Relaxed structures: Hf4AlN3

One point defect at a time was put into Hf4AlN3: N vacancy (site 1 of 2); Al-on-N antisite (site 1 of 2); Al vacancy. The perfect cell has 48 atoms. Its lattice was held, and the atoms relaxed.

A neutral N vacancy (site 1 of 2) in Hf4AlN3 (P63/mmc), 48-atom cell, relaxed in PBE:
{"group": "P31m", "cell": {"a": 5.549, "c": 24.848}, "sites": [["Al", "1a", 0, 0, 0.25], ["Al", "2b", "1/3", "2/3", 0.25], ["Al", "3c", 0, 0.3364, 0.7499], ["Hf", "1a", 0, 0, 0.0536], ["Hf", "1a", 0, 0, 0.4451], ["Hf", "2b", "1/3", "2/3", 0.0541], ["Hf", "2b", "1/3", "2/3", 0.4453], ["Hf", "3c", 0, 0.3326, 0.5546], ["Hf", "3c", 0, 0.3405, 0.9463], ["Hf", "3c", 0, 0.659, 0.842], ["Hf", "3c", 0, 0.6666, 0.3422], ["Hf", "3c", 0, 0.6666, 0.1583], ["Hf", "3c", 0, 0.6672, 0.6573], ["N", "1a", 0, 0, 0.6054], ["N", "2b", "1/3", "2/3", 0.6052], ["N", "2b", "1/3", "2/3", 0.8944], ["N", "3c", 0, 0.3312, 0.1054], ["N", "3c", 0, 0.3334, 0.3945], ["N", "3c", 0, 0.6651, 0.0008], ["N", "3c", 0, 0.6668, 0.4998]]}

A neutral Al-on-N antisite (site 1 of 2) in Hf4AlN3 (P63/mmc), 48-atom cell, relaxed in PBE:
{"group": "P31m", "cell": {"a": 5.549, "c": 24.848}, "sites": [["Al", "1a", 0, 0, 0.2517], ["Al", "1a", 0, 0, 0.8822], ["Al", "2b", "1/3", "2/3", 0.2517], ["Al", "3c", 0, 0.3163, 0.7457], ["Hf", "1a", 0, 0, 0.0577], ["Hf", "1a", 0, 0, 0.4445], ["Hf", "2b", "1/3", "2/3", 0.0581], ["Hf", "2b", "1/3", "2/3", 0.4446], ["Hf", "3c", 0, 0.3328, 0.5529], ["Hf", "3c", 0, 0.3423, 0.9495], ["Hf", "3c", 0, 0.6116, 0.8378], ["Hf", "3c", 0, 0.6658, 0.6547], ["Hf", "3c", 0, 0.6667, 0.3425], ["Hf", "3c", 0, 0.6671, 0.1613], ["N", "1a", 0, 0, 0.6034], ["N", "2b", "1/3", "2/3", 0.6032], ["N", "2b", "1/3", "2/3", 0.8961], ["N", "3c", 0, 0.3326, 0.1086], ["N", "3c", 0, 0.3334, 0.3942], ["N", "3c", 0, 0.6656, 0.0052], ["N", "3c", 0, 0.6667, 0.4986]]}

A neutral Al vacancy in Hf4AlN3 (P63/mmc), 48-atom cell, relaxed in PBE:
{"group": "P-62m", "cell": {"a": 5.549, "c": 24.848}, "sites": [["Al", "2c", "1/3", "2/3", 0], ["Al", "3g", 0, 0.3337, 0.5], ["Hf", "2e", 0, 0, 0.1934], ["Hf", "4h", "1/3", "2/3", 0.1937], ["Hf", "6i", 0, 0.3335, 0.3034], ["Hf", "6i", 0, 0.6659, 0.0909], ["Hf", "6i", 0, 0.6667, 0.4072], ["N", "2e", 0, 0, 0.3543], ["N", "4h", "1/3", "2/3", 0.3544], ["N", "6i", 0, 0.3374, 0.1426], ["N", "6i", 0, 0.6672, 0.2491]]}
